Relaxed structures: Cs2AgYCl6

In Cs2AgYCl6, one Cl atom in 18 was replaced by S, Se or Te. All runs used one cell of 30 atoms, in which the atoms and the lattice relaxed.

S substituting for Cl in Cs2AgYCl6 (I4/mmm), 1 in 18, spin-polarized, relaxed in PBEsol (VASP):
{"group": "Fmm2", "cell": {"a": 10.548, "b": 32.056, "c": 10.432}, "sites": [["Ag", "4a", 0, 0, 0.8529], ["Ag", "8c", 0, 0.1661, 0.3326], ["Cl", "4a", 0, 0, 0.5895], ["Cl", "8c", 0, 0.0816, 0.347], ["Cl", "8c", 0, 0.0861, 0.8247], ["Cl", "8c", 0, 0.1658, 0.0816], ["Cl", "8c", 0, 0.1692, 0.5839], ["Cl", "8c", 0, 0.2486, 0.8349], ["Cl", "8d", 0.2466, 0, 0.3153], ["Cl", "16e", 0.2467, 0.1671, 0.833], ["Cs", "8b", 0.25, 0.25, 0.0834], ["Cs", "16e", 0.2472, 0.0848, 0.0838], ["S", "4a", 0, 0, 0.0826], ["Y", "4a", 0, 0, 0.3367], ["Y", "8c", 0, 0.1673, 0.8321]]}

Se substituting for Cl in Cs2AgYCl6 (I4/mmm), 1 in 18, spin-polarized, relaxed in PBEsol (VASP):
{"group": "Fmm2", "cell": {"a": 10.533, "b": 32.139, "c": 10.538}, "sites": [["Ag", "4a", 0, 0, 0.1585], ["Ag", "8c", 0, 0.1658, 0.6667], ["Cl", "4a", 0, 0, 0.4106], ["Cl", "8c", 0, 0.0817, 0.6482], ["Cl", "8c", 0, 0.0874, 0.1773], ["Cl", "8c", 0, 0.1661, 0.9192], ["Cl", "8c", 0, 0.1703, 0.4139], ["Cl", "8c", 0, 0.2491, 0.1643], ["Cl", "8d", 0.2442, 0, 0.6923], ["Cl", "16e", 0.2475, 0.1677, 0.1662], ["Cs", "8b", 0.25, 0.25, 0.4157], ["Cs", "16e", 0.2484, 0.0869, 0.9144], ["Se", "4a", 0, 0, 0.9211], ["Y", "4a", 0, 0, 0.6577], ["Y", "8c", 0, 0.168, 0.1673]]}

Te substituting for Cl in Cs2AgYCl6 (I4/mmm), 1 in 18, spin-polarized, relaxed in PBEsol (VASP):
30
Lattice="5.2846 -5.2716 0 5.2573 5.2446 0 5.271 -0.0135 16.304" pbc="T T T"
Ag 5.267 -0.033 0.064
Cs 7.842 -2.665 2.375
Cl 10.696 -0.053 2.496
Cs 7.924 2.538 2.494
Cl 5.007 0.073 2.789
Cl 7.81 -4.493 5.434
Cl 4.741 -2.471 5.434
Te 8.039 -0.391 5.434
Ag 10.681 -0.19 5.434
Y 5.054 0.066 5.434
Cl 6.072 2.49 5.434
Cl 5.007 0.073 8.079
Cl 10.696 -0.053 8.373
Cs 7.924 2.538 8.374
Cs 7.842 -2.665 8.493
Ag 5.267 -0.033 10.804
Cl 7.932 -0.032 10.9
Cl 10.53 -2.659 10.967
Y 10.555 -0.055 10.959
Cl 10.528 2.564 10.954
Cl 13.155 -0.059 11.051
Cs 7.904 -2.672 13.597
Cl 5.25 -0.029 13.608
Cl 10.521 -0.043 13.564
Cs 7.891 2.586 13.575
Cl 7.884 -0.046 16.121
Cl 10.542 -2.694 16.218
Y 5.284 -0.041 16.213
Cl 10.516 2.599 16.205
Cl 13.203 -0.045 16.272
